Relaxed structures: SiC

In SiC, one C atom in 27 was replaced by B, N or As. All runs used one cell of 54 atoms, in which the atoms and the lattice relaxed.

B substituting for C in SiC (F-43m), 1 in 27, spin-polarized, relaxed in PBEsol (VASP):
{"group": "F-43m", "cell": {"a": 13.113}, "sites": [["B", "4a", 0, 0, 0], ["C", "16e", 0.1667, 0.1667, 0.6667], ["C", "16e", 0.1667, 0.1667, 0.3333], ["C", "24f", 0, 0, 0.3333], ["C", "48h", 0.0001, 0.1677, 0.8323], ["Si", "4d", 0.25, 0.25, 0.75], ["Si", "16e", 0.0833, 0.0833, 0.4167], ["Si", "16e", 0.0853, 0.0853, 0.0853], ["Si", "24g", 0.0834, 0.25, 0.25], ["Si", "48h", 0.0833, 0.0833, 0.75]]}

N substituting for C in SiC (F-43m), 1 in 27, spin-polarized, relaxed in PBEsol (VASP):
{"group": "F-43m", "cell": {"a": 13.054}, "sites": [["C", "16e", 0.1666, 0.1666, 0.3334], ["C", "16e", 0.1667, 0.1667, 0.6667], ["C", "24f", 0, 0, 0.3334], ["C", "48h", 0.0004, 0.166, 0.834], ["N", "4a", 0, 0, 0], ["Si", "4d", 0.25, 0.25, 0.75], ["Si", "16e", 0.0832, 0.0832, 0.4168], ["Si", "16e", 0.0845, 0.0845, 0.0845], ["Si", "24g", 0.0838, 0.25, 0.25], ["Si", "48h", 0.0833, 0.0833, 0.7494]]}

As substituting for C in SiC (F-43m), 1 in 27, spin-polarized, relaxed in PBEsol (VASP):
{"group": "F-43m", "cell": {"a": 13.191}, "sites": [["As", "4a", 0, 0, 0], ["C", "16e", 0.1666, 0.1666, 0.3334], ["C", "16e", 0.1667, 0.1667, 0.6667], ["C", "24f", 0, 0, 0.3334], ["C", "48h", 0.0005, 0.169, 0.831], ["Si", "4d", 0.25, 0.25, 0.75], ["Si", "16e", 0.0833, 0.0833, 0.4167], ["Si", "16e", 0.0963, 0.0963, 0.0963], ["Si", "24g", 0.0833, 0.25, 0.25], ["Si", "48h", 0.0833, 0.0833, 0.7492]]}
